Relaxed structures: Sb4As2TeS3

In Sb4As2TeS3, a fraction x of the As atoms was replaced by P. Every composition used one cell of 10 atoms with 2 of these sites, and the atoms and the lattice relaxed.

Sb4AsPTeS3 (Cm), relaxed in rev-vdW-DF2 (VASP):
{"group": "Cm", "cell": {"a": 10.87, "b": 4.025, "c": 12.647, "beta": 112.99}, "sites": [["As", "2a", 0.386, 0.5, 0.4817], ["P", "2a", 0.1091, 0, 0.497], ["S", "2a", 0.1859, 0.5, 0.0954], ["S", "2a", 0.3292, 0, 0.9326], ["S", "2a", 0.4765, 0, 0.2664], ["Sb", "2a", 0.0977, 0, 0.9219], ["Sb", "2a", 0.2131, 0.5, 0.6416], ["Sb", "2a", 0.2784, 0, 0.3253], ["Sb", "2a", 0.4181, 0.5, 0.107], ["Te", "2a", 0.0059, 0.5, 0.7309]]}

Sb4AsPTeS3 (Cm), relaxed in r2SCAN+D3(BJ) (VASP):
{"group": "Cm", "cell": {"a": 10.936, "b": 3.98, "c": 12.76, "beta": 112.99}, "sites": [["As", "2a", 0.3868, 0.5, 0.4799], ["P", "2a", 0.1074, 0, 0.5008], ["S", "2a", 0.187, 0.5, 0.0919], ["S", "2a", 0.3276, 0, 0.935], ["S", "2a", 0.4723, 0, 0.2627], ["Sb", "2a", 0.0996, 0, 0.9218], ["Sb", "2a", 0.2091, 0.5, 0.6418], ["Sb", "2a", 0.2843, 0, 0.3268], ["Sb", "2a", 0.4151, 0.5, 0.1054], ["Te", "2a", 0.0107, 0.5, 0.734]]}

Sb4P2TeS3 (Cm), relaxed in rev-vdW-DF2 (VASP):
{"group": "Cm", "cell": {"a": 10.774, "b": 3.993, "c": 12.574, "beta": 112.86}, "sites": [["P", "2a", 0.1008, 0, 0.4927], ["P", "2a", 0.3899, 0.5, 0.4796], ["S", "2a", 0.1856, 0.5, 0.0979], ["S", "2a", 0.3297, 0, 0.9327], ["S", "2a", 0.4804, 0, 0.2694], ["Sb", "2a", 0.0959, 0, 0.9212], ["Sb", "2a", 0.2112, 0.5, 0.6373], ["Sb", "2a", 0.283, 0, 0.3322], ["Sb", "2a", 0.4192, 0.5, 0.1081], ["Te", "2a", 0.0042, 0.5, 0.7288]]}

Sb4P2TeS3 (Cm), relaxed in r2SCAN+D3(BJ) (VASP):
{"group": "Cm", "cell": {"a": 10.861, "b": 3.95, "c": 12.681, "beta": 112.89}, "sites": [["P", "2a", 0.1008, 0, 0.497], ["P", "2a", 0.3919, 0.5, 0.4778], ["S", "2a", 0.1869, 0.5, 0.0941], ["S", "2a", 0.3272, 0, 0.9343], ["S", "2a", 0.4756, 0, 0.2651], ["Sb", "2a", 0.0978, 0, 0.9213], ["Sb", "2a", 0.2068, 0.5, 0.6387], ["Sb", "2a", 0.289, 0, 0.3336], ["Sb", "2a", 0.4158, 0.5, 0.1061], ["Te", "2a", 0.008, 0.5, 0.7319]]}
